Trigonal Nb4P2BN from first principles

Nb4P2BN was built from Nb2SC (P63/mmc) by replacing C by N, then replacing S by P, then making a 1 + 1 superlattice of N and B (0001) planes (on the ordered crystal's own axes).

Method
PBEsol: plane-wave DFT (VASP), gave the structure
PET-OMat-S: machine-learned potential, relaxed for itself

Computing times, on virtual CPUs of a shared Intel Xeon server
Method | k-points | One run
PBEsol (VASP) | 13×13×3 | 1.8 min on 1 CPU
rSCAN (VASP) | 13×13×3 | 5.1 min on 1 CPU
PET-OMat-S | n/a | under 1 s on 1 CPU
One run is the wall time to compute the 8-atom cell from scratch, at fixed geometry with those k-points, plus any analysis of its bands, orbitals and charges, which differs between methods.

The formation energy's elemental references include orthorhombic P. The density of states is a broadened average over interpolated bands, and can be 20% or more from the value at the Fermi level itself.

Structure
Trigonal, P-3m1 (No. 164), with a = 3.291 Å, c = 11.470 Å
B 1a (0, 0, 0)
N 1b (0, 0, 1/2)
P 2d (1/3, 2/3, 0.2538)
Nb 2d (2/3, 1/3, 0.1072), 2d (2/3, 1/3, 0.4047)

Stability
At 0 K, PET-OMat-S finds no imaginary vibration in a supercell of 32 atoms.

Properties
Property | Method and value
Formation energy (eV/atom) | PBEsol gives −0.989, PET-OMat-S gives −0.836
Volume per atom (Å³) | PBEsol gives 13.45, PET-OMat-S gives 13.97
Bulk modulus (GPa) | PET-OMat-S gives 200
Density of states within 0.4 eV of E_F (states/eV per atom) | PBEsol gives 0.41

It has no band gap in PBEsol, and the states at the Fermi level are mainly Nb d.